Relaxed structures: MgZnPI

Hydrostatic pressure was applied to MgZnPI. The atoms and the lattice relaxed at each pressure.

MgZnPI (P3m1), relaxed in PBE (GPAW):
{"group": "P3m1", "cell": {"a": 4.323, "c": 7.274}, "sites": [["I", "1b", "1/3", "2/3", 0.3746], ["Mg", "1b", "1/3", "2/3", 0.913], ["P", "1c", "2/3", "1/3", 0.8857], ["Zn", "1c", "2/3", "1/3", 0.5767]]}

MgZnPI (P3m1), relaxed in PBE+D3 (SIESTA):
{"group": "P3m1", "cell": {"a": 4.292, "c": 7.12}, "sites": [["I", "1b", "1/3", "2/3", 0.3668], ["Mg", "1b", "1/3", "2/3", 0.9184], ["P", "1c", "2/3", "1/3", 0.8906], ["Zn", "1c", "2/3", "1/3", 0.5742]]}

MgZnPI (P3m1), at 2 GPa, relaxed in PBEsol (VASP):
{"group": "P3m1", "cell": {"a": 4.219, "c": 6.791}, "sites": [["I", "1b", "1/3", "2/3", 0.3664], ["Mg", "1b", "1/3", "2/3", 0.9147], ["P", "1c", "2/3", "1/3", 0.8973], ["Zn", "1c", "2/3", "1/3", 0.5716]]}

MgZnPI (P3m1), at 2 GPa, relaxed in PBE (GPAW):
{"group": "P3m1", "cell": {"a": 4.26, "c": 6.986}, "sites": [["I", "1b", "1/3", "2/3", 0.3665], ["Mg", "1b", "1/3", "2/3", 0.9175], ["P", "1c", "2/3", "1/3", 0.8928], ["Zn", "1c", "2/3", "1/3", 0.5732]]}

MgZnPI (P3m1), at 2 GPa, relaxed in PBE+D3 (SIESTA):
{"group": "P3m1", "cell": {"a": 4.234, "c": 6.907}, "sites": [["I", "1b", "1/3", "2/3", 0.3633], ["Mg", "1b", "1/3", "2/3", 0.9159], ["P", "1c", "2/3", "1/3", 0.8977], ["Zn", "1c", "2/3", "1/3", 0.5731]]}

MgZnPI (P3m1), at 4 GPa, relaxed in PBEsol (VASP):
{"group": "P3m1", "cell": {"a": 4.173, "c": 6.6}, "sites": [["I", "1b", "1/3", "2/3", 0.3641], ["Mg", "1b", "1/3", "2/3", 0.9075], ["P", "1c", "2/3", "1/3", 0.9065], ["Zn", "1c", "2/3", "1/3", 0.5719]]}

MgZnPI (P3m1), at 4 GPa, relaxed in PBE (GPAW):
{"group": "P3m1", "cell": {"a": 4.209, "c": 6.798}, "sites": [["I", "1b", "1/3", "2/3", 0.3635], ["Mg", "1b", "1/3", "2/3", 0.9151], ["P", "1c", "2/3", "1/3", 0.8992], ["Zn", "1c", "2/3", "1/3", 0.5722]]}

MgZnPI (P3m1), at 4 GPa, relaxed in PBE+D3 (SIESTA):
{"group": "P3m1", "cell": {"a": 4.187, "c": 6.724}, "sites": [["I", "1b", "1/3", "2/3", 0.3613], ["Mg", "1b", "1/3", "2/3", 0.9088], ["P", "1c", "2/3", "1/3", 0.906], ["Zn", "1c", "2/3", "1/3", 0.5738]]}

MgZnPI (P3m1), at 8 GPa, relaxed in PBEsol (VASP):
{"group": "P3m1", "cell": {"a": 4.083, "c": 6.289}, "sites": [["I", "1b", "1/3", "2/3", 0.3609], ["Mg", "1b", "1/3", "2/3", 0.8825], ["P", "1c", "2/3", "1/3", 0.929], ["Zn", "1c", "2/3", "1/3", 0.5775]]}

MgZnPI (P3m1), at 8 GPa, relaxed in PBE (GPAW):
{"group": "P3m1", "cell": {"a": 4.127, "c": 6.471}, "sites": [["I", "1b", "1/3", "2/3", 0.3607], ["Mg", "1b", "1/3", "2/3", 0.8974], ["P", "1c", "2/3", "1/3", 0.9173], ["Zn", "1c", "2/3", "1/3", 0.5746]]}

MgZnPI (P3m1), at 8 GPa, relaxed in PBE+D3 (SIESTA):
{"group": "P3m1", "cell": {"a": 4.096, "c": 6.396}, "sites": [["I", "1b", "1/3", "2/3", 0.3594], ["Mg", "1b", "1/3", "2/3", 0.8802], ["P", "1c", "2/3", "1/3", 0.9298], ["Zn", "1c", "2/3", "1/3", 0.5806]]}
